Relaxed structures: Ti2W2AlC3

The amount of Cd in Ti2W2AlC3 was varied, by putting it in place of one Al atom (next to 6 Al and 6 W) in cells of 64 and 32 atoms. In each cell the atoms and the lattice relaxed.

Ti2W2AlC3 (P-6m2), relaxed in r2SCAN+rVV10:
{"group": "P-6m2", "cell": {"a": 3.043, "c": 23.636}, "sites": [["Al", "1a", 0, 0, 0], ["Al", "1d", "1/3", "2/3", 0.5], ["C", "2g", 0, 0, 0.3583], ["C", "2h", "1/3", "2/3", 0.142], ["C", "2i", "2/3", "1/3", 0.2506], ["Ti", "2g", 0, 0, 0.1968], ["Ti", "2i", "2/3", "1/3", 0.0958], ["W", "2h", "1/3", "2/3", 0.3012], ["W", "2i", "2/3", "1/3", 0.4075]]}

Cd substituting for Al (next to 6 Al and 6 W) in Ti2W2AlC3 (P-6m2), 12.5% Cd, relaxed in r2SCAN:
{"group": "P-6m2", "cell": {"a": 6.112, "c": 23.716}, "sites": [["Al", "1c", "1/3", "2/3", 0], ["Al", "3j", 0.333, 0.1665, 0], ["Al", "3k", 0.0158, 0.5079, 0.5], ["C", "2g", 0, 0, 0.1418], ["C", "2h", "1/3", "2/3", 0.3529], ["C", "2i", "2/3", "1/3", 0.2479], ["C", "6n", 0.0004, 0.5002, 0.1417], ["C", "6n", 0.1667, 0.3334, 0.2509], ["C", "6n", 0.3359, 0.1679, 0.3592], ["Cd", "1b", 0, 0, 0.5], ["Ti", "2h", "1/3", "2/3", 0.1973], ["Ti", "2i", "2/3", "1/3", 0.0955], ["Ti", "6n", 0.167, 0.334, 0.0957], ["Ti", "6n", 0.3336, 0.1668, 0.1958], ["W", "2g", 0, 0, 0.2996], ["W", "2i", "2/3", "1/3", 0.4119], ["W", "6n", 0.1736, 0.3472, 0.4036], ["W", "6n", 0.5065, 0.013, 0.3012]]}

Cd substituting for Al (next to 6 Al and 6 W) in Ti2W2AlC3 (P-6m2), 12.5% Cd, relaxed in PBEsol:
{"group": "P-6m2", "cell": {"a": 6.078, "c": 23.602}, "sites": [["Al", "1c", "1/3", "2/3", 0], ["Al", "3j", 0.3331, 0.1665, 0], ["Al", "3k", 0.0086, 0.5043, 0.5], ["C", "2g", 0, 0, 0.1416], ["C", "2h", "1/3", "2/3", 0.3541], ["C", "2i", "2/3", "1/3", 0.2487], ["C", "6n", 0.0002, 0.5001, 0.1415], ["C", "6n", 0.1665, 0.333, 0.2496], ["C", "6n", 0.3354, 0.1677, 0.3577], ["Cd", "1b", 0, 0, 0.5], ["Ti", "2h", "1/3", "2/3", 0.1964], ["Ti", "2i", "2/3", "1/3", 0.0956], ["Ti", "6n", 0.1668, 0.3337, 0.0957], ["Ti", "6n", 0.3331, 0.1666, 0.1956], ["W", "2g", 0, 0, 0.2998], ["W", "2i", "2/3", "1/3", 0.409], ["W", "6n", 0.1717, 0.3433, 0.4039], ["W", "6n", 0.5024, 0.0047, 0.3001]]}

Cd substituting for Al (next to 6 Al and 6 W) in Ti2W2AlC3 (P-6m2), 12.5% Cd, relaxed in r2SCAN+rVV10:
{"group": "P-6m2", "cell": {"a": 6.098, "c": 23.684}, "sites": [["Al", "1c", "1/3", "2/3", 0], ["Al", "3j", 0.333, 0.1665, 0], ["Al", "3k", 0.0148, 0.5074, 0.5], ["C", "2g", 0, 0, 0.1417], ["C", "2h", "1/3", "2/3", 0.3528], ["C", "2i", "2/3", "1/3", 0.2475], ["C", "6n", 0.0004, 0.5002, 0.1416], ["C", "6n", 0.1668, 0.3336, 0.2507], ["C", "6n", 0.335, 0.1675, 0.3591], ["Cd", "1b", 0, 0, 0.5], ["Ti", "2h", "1/3", "2/3", 0.1972], ["Ti", "2i", "2/3", "1/3", 0.0953], ["Ti", "6n", 0.167, 0.334, 0.0956], ["Ti", "6n", 0.3337, 0.1669, 0.1958], ["W", "2g", 0, 0, 0.2994], ["W", "2i", "2/3", "1/3", 0.4115], ["W", "6n", 0.1736, 0.3471, 0.404], ["W", "6n", 0.507, 0.014, 0.3011]]}

Cd substituting for Al (next to 6 Al and 6 W) in Ti2W2AlC3 (P-6m2), 12.5% Cd, relaxed in HSE06:
{"group": "P-6m2", "cell": {"a": 6.089, "c": 23.619}, "sites": [["Al", "1c", "1/3", "2/3", 0], ["Al", "3j", 0.3333, 0.1667, 0], ["Al", "3k", 0.015, 0.5075, 0.5], ["C", "2g", 0, 0, 0.1415], ["C", "2h", "1/3", "2/3", 0.3516], ["C", "2i", "2/3", "1/3", 0.2465], ["C", "6n", 0.0005, 0.5003, 0.1415], ["C", "6n", 0.1669, 0.3339, 0.2505], ["C", "6n", 0.3338, 0.1669, 0.3587], ["Cd", "1b", 0, 0, 0.5], ["Ti", "2h", "1/3", "2/3", 0.1972], ["Ti", "2i", "2/3", "1/3", 0.0954], ["Ti", "6n", 0.1671, 0.3342, 0.0959], ["Ti", "6n", 0.3342, 0.1671, 0.1957], ["W", "2g", 0, 0, 0.2988], ["W", "2i", "2/3", "1/3", 0.4106], ["W", "6n", 0.1742, 0.3484, 0.403], ["W", "6n", 0.5086, 0.0173, 0.301]]}

Cd substituting for Al (next to 6 Al and 6 W) in Ti2W2AlC3 (P-6m2), 25% Cd, relaxed in r2SCAN:
{"group": "P-6m2", "cell": {"a": 3.058, "c": 47.716}, "sites": [["Al", "1b", 0, 0, 0.5], ["Al", "2i", "2/3", "1/3", 0.2524], ["C", "2g", 0, 0, 0.1817], ["C", "2g", 0, 0, 0.3228], ["C", "2h", "1/3", "2/3", 0.1274], ["C", "2h", "1/3", "2/3", 0.3768], ["C", "2i", "2/3", "1/3", 0.0743], ["C", "2i", "2/3", "1/3", 0.4299], ["Cd", "1a", 0, 0, 0], ["Ti", "2h", "1/3", "2/3", 0.2051], ["Ti", "2h", "1/3", "2/3", 0.3001], ["Ti", "2i", "2/3", "1/3", 0.1555], ["Ti", "2i", "2/3", "1/3", 0.3499], ["W", "2g", 0, 0, 0.102], ["W", "2g", 0, 0, 0.4017], ["W", "2h", "1/3", "2/3", 0.0519], ["W", "2h", "1/3", "2/3", 0.454]]}

Cd substituting for Al (next to 6 Al and 6 W) in Ti2W2AlC3 (P-6m2), 25% Cd, relaxed in PBEsol:
{"group": "P-6m2", "cell": {"a": 3.039, "c": 47.474}, "sites": [["Al", "1b", 0, 0, 0.5], ["Al", "2i", "2/3", "1/3", 0.2522], ["C", "2g", 0, 0, 0.1817], ["C", "2g", 0, 0, 0.3227], ["C", "2h", "1/3", "2/3", 0.1278], ["C", "2h", "1/3", "2/3", 0.3762], ["C", "2i", "2/3", "1/3", 0.0745], ["C", "2i", "2/3", "1/3", 0.4296], ["Cd", "1a", 0, 0, 0], ["Ti", "2h", "1/3", "2/3", 0.2048], ["Ti", "2h", "1/3", "2/3", 0.3], ["Ti", "2i", "2/3", "1/3", 0.1553], ["Ti", "2i", "2/3", "1/3", 0.3497], ["W", "2g", 0, 0, 0.1024], ["W", "2g", 0, 0, 0.4014], ["W", "2h", "1/3", "2/3", 0.0515], ["W", "2h", "1/3", "2/3", 0.4539]]}

Cd substituting for Al (next to 6 Al and 6 W) in Ti2W2AlC3 (P-6m2), 25% Cd, relaxed in r2SCAN+rVV10:
{"group": "P-6m2", "cell": {"a": 3.051, "c": 47.647}, "sites": [["Al", "1b", 0, 0, 0.5], ["Al", "2i", "2/3", "1/3", 0.2522], ["C", "2g", 0, 0, 0.1815], ["C", "2g", 0, 0, 0.3227], ["C", "2h", "1/3", "2/3", 0.1274], ["C", "2h", "1/3", "2/3", 0.3765], ["C", "2i", "2/3", "1/3", 0.0742], ["C", "2i", "2/3", "1/3", 0.4298], ["Cd", "1a", 0, 0, 0], ["Ti", "2h", "1/3", "2/3", 0.205], ["Ti", "2h", "1/3", "2/3", 0.2999], ["Ti", "2i", "2/3", "1/3", 0.1554], ["Ti", "2i", "2/3", "1/3", 0.3499], ["W", "2g", 0, 0, 0.1019], ["W", "2g", 0, 0, 0.4015], ["W", "2h", "1/3", "2/3", 0.0516], ["W", "2h", "1/3", "2/3", 0.4541]]}

Cd substituting for Al (next to 6 Al and 6 W) in Ti2W2AlC3 (P-6m2), 25% Cd, relaxed in HSE06:
{"group": "P-6m2", "cell": {"a": 3.048, "c": 47.514}, "sites": [["Al", "1b", 0, 0, 0.5], ["Al", "2i", "2/3", "1/3", 0.2525], ["C", "2g", 0, 0, 0.1819], ["C", "2g", 0, 0, 0.3229], ["C", "2h", "1/3", "2/3", 0.1278], ["C", "2h", "1/3", "2/3", 0.3767], ["C", "2i", "2/3", "1/3", 0.0746], ["C", "2i", "2/3", "1/3", 0.4298], ["Cd", "1a", 0, 0, 0], ["Ti", "2h", "1/3", "2/3", 0.2053], ["Ti", "2h", "1/3", "2/3", 0.3003], ["Ti", "2i", "2/3", "1/3", 0.1559], ["Ti", "2i", "2/3", "1/3", 0.3499], ["W", "2g", 0, 0, 0.1021], ["W", "2g", 0, 0, 0.4018], ["W", "2h", "1/3", "2/3", 0.0525], ["W", "2h", "1/3", "2/3", 0.4535]]}
